Relaxed structures: GeSiO4

Films of GeSiO4 with (100) faces were cut to different thicknesses. Each has the bulk's composition, and bare surfaces. Indices refer to the conventional cell of the ordered crystal (C2/m). On the tetragonal axes of the simpler crystal in which Si and Ge aren't told apart, (100) is of the type {001}. The in-plane lattice was held at the bulk's, and all atoms relaxed.

The (100) surface of GeSiO4 (C2/m), 4.4 Å film, relaxed in PBEsol:
12
Lattice="3.6253 0 0 0 7.2297 0 0 0 16.0019" pbc="T T F"
O 0 0.716 6.392
O 0 4.646 6.428
Ge 0 2.433 6.902
Si 0 6.203 6.998
O 1.813 2.762 7.204
O 1.813 6.334 7.281
O 0 6.354 8.721
O 0 2.697 8.798
Si 1.813 6.486 9.004
Ge 1.813 3.026 9.1
O 1.813 0.813 9.574
O 1.813 4.743 9.61

The (100) surface of GeSiO4 (C2/m), 8.7 Å film, relaxed in PBEsol:
24
Lattice="3.6253 0 0 0 7.2297 0 0 0 20.3766" pbc="T T F"
O 0 0.736 6.429
O 0 4.684 6.442
Ge 0 2.548 6.821
Si 0 6.257 7.033
O 1.813 2.733 7.123
O 1.813 6.342 7.375
O 0 2.71 8.666
O 0 6.343 8.784
Ge 1.813 2.772 9.08
Si 1.813 6.351 9.103
O 1.813 0.895 9.441
O 1.813 4.594 9.494
O 1.813 2.793 10.936
O 1.813 6.324 10.883
Ge 1.813 0.917 11.297
Si 1.813 4.567 11.274
O 0 4.575 11.592
O 0 0.979 11.711
O 1.813 4.577 13.001
O 1.813 0.956 13.253
Si 0 4.662 13.344
Ge 0 1.141 13.556
O 0 2.953 13.948
O 0 6.235 13.934

The (100) surface of GeSiO4 (C2/m), 13.1 Å film, relaxed in PBEsol:
36
Lattice="3.6253 0 0 0 7.2297 0 0 0 24.7514" pbc="T T F"
O 0 0.734 6.433
O 0 4.683 6.44
Ge 0 2.543 6.823
Si 0 6.252 7.035
O 1.813 2.738 7.122
O 1.813 6.335 7.377
O 0 2.722 8.666
O 0 6.34 8.787
Ge 1.813 2.791 9.077
Si 1.813 6.349 9.105
O 1.813 0.902 9.418
O 1.813 4.601 9.508
O 1.813 2.816 10.937
O 1.813 6.318 10.887
Ge 1.813 0.936 11.26
Si 1.813 4.579 11.304
O 0 0.961 11.626
O 0 4.571 11.683
O 1.813 0.957 13.125
O 1.813 4.576 13.068
Si 0 4.569 13.447
Ge 0 0.982 13.491
O 0 6.332 13.814
O 0 2.83 13.864
O 0 4.547 15.244
O 0 1.016 15.333
Si 0 2.799 15.647
Ge 0 6.357 15.674
O 1.813 2.808 15.965
O 1.813 6.426 16.085
O 0 2.812 17.374
O 0 6.41 17.629
Si 1.813 2.895 17.716
Ge 1.813 6.605 17.928
O 1.813 1.184 18.319
O 1.813 4.465 18.311
